Relaxed structures: PdAl6Ge2

One point defect at a time was put into PdAl6Ge2: Ge-on-Al antisite (11-fold site); Pd-on-Al antisite (11-fold site); Ge vacancy. The perfect cell has 27 atoms. Its lattice was held, and the atoms relaxed.

PdAl6Ge2 (P31m), relaxed in PBEsol:
{"group": "P31m", "cell": {"a": 6.662, "c": 3.908}, "sites": [["Al", "3c", 0, 0.3893, 0.0008], ["Al", "3c", 0, 0.7495, 0.4971], ["Ge", "2b", "1/3", "2/3", 0.5046], ["Pd", "1a", 0, 0, 0.997]]}

A neutral Ge-on-Al antisite (11-fold site) in PdAl6Ge2 (P31m), 27-atom cell, relaxed in PBEsol:
27
Lattice="6.6621 0 3.9078 -3.3311 5.7696 3.9078 -3.3311 -5.7696 3.9078" pbc="T T T"
Al -0.831 -1.437 1.966
Al 1.66 0.001 1.966
Al -0.836 1.448 2.001
Al -2.058 -3.493 3.897
Al 1.293 -2.24 3.897
Al -2.604 -0.061 3.915
Pd -0.002 0.004 3.93
Al 4.054 0.036 3.897
Al 1.355 2.225 3.915
Al -2.04 3.533 3.917
Ge -0.009 -3.857 5.754
Ge 3.345 -1.92 5.754
Ge -3.336 1.925 5.848
Ge 0.001 3.852 5.848
Al 2.493 -4.318 5.855
Ge -3.319 -1.926 5.904
Al -0.825 -1.45 5.875
Al -4.995 0.001 5.887
Al 1.668 -0.011 5.875
Al -0.839 1.453 5.87
Ge 3.328 1.912 5.904
Al 2.496 4.327 5.887
Pd 3.315 -5.741 7.832
Ge 1.294 -2.242 7.8
Al -2.591 -0.036 7.805
Pd -0.011 0.019 7.833
Al 1.327 2.226 7.805

A neutral Pd-on-Al antisite (11-fold site) in PdAl6Ge2 (P31m), 27-atom cell, relaxed in PBEsol:
27
Lattice="6.6621 0 3.9078 -3.3311 5.7696 3.9078 -3.3311 -5.7696 3.9078" pbc="T T T"
Al 1.617 -0.032 1.913
Al -0.898 -1.465 1.967
Al -0.877 1.414 1.962
Al -2.306 -3.389 3.94
Al 1.217 -2.278 3.896
Pd -0.043 -0.05 3.926
Al -2.611 0.029 3.93
Al 4.041 0.045 3.902
Al 1.386 2.093 3.923
Al -2.11 3.487 3.94
Ge 3.295 -1.954 5.608
Ge -0.069 -3.875 5.817
Al -0.885 1.455 5.827
Al 2.426 -4.322 5.909
Al 1.587 -0.054 5.936
Ge 3.294 1.848 5.887
Ge -3.41 1.9 5.882
Ge -0.004 3.842 5.93
Al -0.821 -1.487 5.989
Ge -3.319 -1.99 6.189
Al -2.664 0.056 7.841
Pd -0.134 0.087 7.836
Al 1.292 2.191 7.801
Pd 3.28 5.72 7.805
Pd 2.17 -1.605 7.876
Al -0.801 -1.518 9.649
Al 1.602 -0.029 9.784

A neutral Ge vacancy in PdAl6Ge2 (P31m), 27-atom cell, relaxed in PBEsol:
{"group": "R3", "cell": {"a": 11.539, "c": 11.723}, "sites": [["Al", "9b", 0.0695, 0.8858, 0.0002], ["Al", "9b", 0.071, 0.89, 0.335], ["Al", "9b", 0.0829, 0.8613, 0.6673], ["Al", "9b", 0.1565, 0.4165, 0.4933], ["Al", "9b", 0.1682, 0.4101, 0.1696], ["Al", "9b", 0.1937, 0.4466, 0.8345], ["Ge", "3a", 0, 0, 0.5169], ["Ge", "3a", 0, 0, 0.822], ["Ge", "9b", 0.0098, 0.6715, 0.5006], ["Pd", "9b", 0.0068, 0.3342, 0.9977]]}
